Relaxed structures: YLu2F3Br6

In YLu2F3Br6, a fraction x of the Lu atoms was replaced by La. Every composition used one cell of 12 atoms with 2 of these sites, and the atoms and the lattice relaxed.

YLu2F3Br6 (C2/m), relaxed in optPBE-vdW (VASP):
{"group": "C2/m", "cell": {"a": 5.926, "b": 13.126, "c": 9.199, "beta": 105.29}, "sites": [["Br", "4h", 0, 0.1459, 0.5], ["Br", "8j", 0.171, 0.353, 0.8302], ["F", "2d", 0, 0.5, 0.5], ["F", "4i", 0.1648, 0, 0.8312], ["Lu", "4i", 0.167, 0, 0.3351], ["Y", "2b", 0, 0.5, 0]]}

YLu2F3Br6 (C2/m), relaxed in r2SCAN+D3(BJ)-ATM (our DFT code):
{"group": "C2/m", "cell": {"a": 5.86, "b": 13.017, "c": 9.105, "beta": 105.46}, "sites": [["Br", "4g", 0, 0.3546, 0], ["Br", "8j", 0.1712, 0.1467, 0.3295], ["F", "2a", 0, 0, 0], ["F", "4i", 0.1636, 0.5, 0.3306], ["Lu", "4i", 0.1672, 0.5, 0.8356], ["Y", "2c", 0, 0, 0.5]]}

YLu2F3Br6 (C2/m), relaxed in rev-vdW-DF2 (CP2K):
{"group": "C2/m", "cell": {"a": 5.872, "b": 12.879, "c": 9.1, "beta": 105.24}, "sites": [["Br", "4h", 0, 0.148, 0.5], ["Br", "8j", 0.1718, 0.351, 0.8302], ["F", "2d", 0, 0.5, 0.5], ["F", "4i", 0.1651, 0, 0.8304], ["Lu", "4i", 0.1668, 0, 0.3357], ["Y", "2b", 0, 0.5, 0]]}

LaYLuF3Br6 (Cm), relaxed in rVV10 (our DFT code):
{"group": "Cm", "cell": {"a": 6.124, "b": 12.399, "c": 9.565, "beta": 106.3}, "sites": [["Br", "4b", 0.0071, 0.346, 0.4982], ["Br", "4b", 0.1828, 0.1574, 0.8249], ["Br", "4b", 0.3106, 0.3436, 0.177], ["F", "2a", 0.1574, 0.5, 0.822], ["F", "2a", 0.3434, 0, 0.1814], ["F", "2a", 0.4986, 0.5, 0.4966], ["La", "2a", 0.0001, 0, 0.0019], ["Lu", "2a", 0.1688, 0.5, 0.3406], ["Y", "2a", 0.3307, 0, 0.6573]]}

LaYLuF3Br6 (Cm), relaxed in optPBE-vdW (VASP):
{"group": "Cm", "cell": {"a": 6.124, "b": 12.917, "c": 9.558, "beta": 106.06}, "sites": [["Br", "4b", 0.0057, 0.3522, 0.4978], ["Br", "4b", 0.1791, 0.1514, 0.8237], ["Br", "4b", 0.3155, 0.3497, 0.1787], ["F", "2a", 0.156, 0.5, 0.8235], ["F", "2a", 0.3451, 0, 0.1791], ["F", "2a", 0.4984, 0.5, 0.4973], ["La", "2a", 0.0002, 0, 0.0018], ["Lu", "2a", 0.1691, 0.5, 0.3404], ["Y", "2a", 0.3304, 0, 0.6577]]}

LaYLuF3Br6 (Cm), relaxed in r2SCAN+D3(BJ)-ATM (our DFT code):
{"group": "Cm", "cell": {"a": 6.069, "b": 12.798, "c": 9.489, "beta": 106.24}, "sites": [["Br", "4b", 0.0063, 0.3523, 0.4973], ["Br", "4b", 0.1788, 0.1512, 0.8229], ["Br", "4b", 0.3154, 0.35, 0.18], ["F", "2a", 0.1553, 0.5, 0.8232], ["F", "2a", 0.3469, 0, 0.18], ["F", "2a", 0.4973, 0.5, 0.4968], ["La", "2a", 0.0003, 0, 0.0021], ["Lu", "2a", 0.1691, 0.5, 0.3407], ["Y", "2a", 0.3302, 0, 0.6569]]}

LaYLuF3Br6 (Cm), relaxed in HSE06+D3(BJ) (our DFT code):
{"group": "Cm", "cell": {"a": 6.061, "b": 12.307, "c": 9.477, "beta": 106.49}, "sites": [["Br", "4b", 0.1881, 0.1547, 0.823], ["Br", "4b", 0.318, 0.3444, 0.1753], ["Br", "4b", 0.4935, 0.1526, 0.5016], ["F", "2a", 0.0012, 0, 0.5031], ["F", "2a", 0.1563, 0.5, 0.8191], ["F", "2a", 0.3431, 0, 0.1778], ["La", "2a", 0.4999, 0.5, 0.9982], ["Lu", "2a", 0.3312, 0, 0.6594], ["Y", "2a", 0.1692, 0.5, 0.3426]]}

LaYLuF3Br6 (Cm), relaxed in rev-vdW-DF2 (CP2K):
{"group": "Cm", "cell": {"a": 6.095, "b": 12.627, "c": 9.494, "beta": 106.1}, "sites": [["Br", "4b", 0.0092, 0.3498, 0.4989], ["Br", "4b", 0.1773, 0.1541, 0.8216], ["Br", "4b", 0.3152, 0.3469, 0.1795], ["F", "2a", 0.0001, 0, 0.4953], ["F", "2a", 0.1501, 0.5, 0.8257], ["F", "2a", 0.3474, 0, 0.1802], ["La", "2a", 0.4998, 0.5, 0.0018], ["Lu", "2a", 0.1692, 0.5, 0.3409], ["Y", "2a", 0.3299, 0, 0.6562]]}

La2YF3Br6 (C2/m), relaxed in rVV10 (our DFT code):
{"group": "C2/m", "cell": {"a": 6.374, "b": 11.791, "c": 10.005, "beta": 107.6}, "sites": [["Br", "4h", 0, 0.1637, 0.5], ["Br", "8j", 0.1388, 0.3375, 0.8361], ["F", "2d", 0, 0.5, 0.5], ["F", "4i", 0.1715, 0, 0.8492], ["La", "4i", 0.1652, 0, 0.3255], ["Y", "2b", 0, 0.5, 0]]}

La2YF3Br6 (C2/m), relaxed in optPBE-vdW (VASP):
{"group": "C2/m", "cell": {"a": 6.338, "b": 12.563, "c": 9.926, "beta": 106.9}, "sites": [["Br", "4g", 0, 0.3441, 0], ["Br", "8j", 0.1478, 0.1538, 0.3394], ["F", "2a", 0, 0, 0], ["F", "4i", 0.1751, 0.5, 0.3453], ["La", "4i", 0.1645, 0.5, 0.8262], ["Y", "2c", 0, 0, 0.5]]}

La2YF3Br6 (C2/m), relaxed in r2SCAN+D3(BJ)-ATM (our DFT code):
{"group": "C2/m", "cell": {"a": 6.301, "b": 12.378, "c": 9.882, "beta": 107.17}, "sites": [["Br", "4h", 0, 0.1563, 0.5], ["Br", "8j", 0.1466, 0.3456, 0.8393], ["F", "2d", 0, 0.5, 0.5], ["F", "4i", 0.1753, 0, 0.8459], ["La", "4i", 0.1646, 0, 0.3259], ["Y", "2b", 0, 0.5, 0]]}

La2YF3Br6 (C2/m), relaxed in HSE06+D3(BJ) (our DFT code):
{"group": "C2/m", "cell": {"a": 6.294, "b": 11.772, "c": 9.886, "beta": 107.63}, "sites": [["Br", "4h", 0, 0.1613, 0.5], ["Br", "8j", 0.141, 0.3399, 0.8368], ["F", "2d", 0, 0.5, 0.5], ["F", "4i", 0.1726, 0, 0.8484], ["La", "4i", 0.165, 0, 0.3256], ["Y", "2b", 0, 0.5, 0]]}

La2YF3Br6 (C2/m), relaxed in rev-vdW-DF2 (CP2K):
{"group": "C2/m", "cell": {"a": 6.332, "b": 12.098, "c": 9.929, "beta": 107.14}, "sites": [["Br", "4g", 0, 0.3401, 0], ["Br", "8j", 0.1385, 0.1585, 0.3364], ["F", "2a", 0, 0, 0], ["F", "4i", 0.1712, 0.5, 0.352], ["La", "4i", 0.165, 0.5, 0.825], ["Y", "2c", 0, 0, 0.5]]}
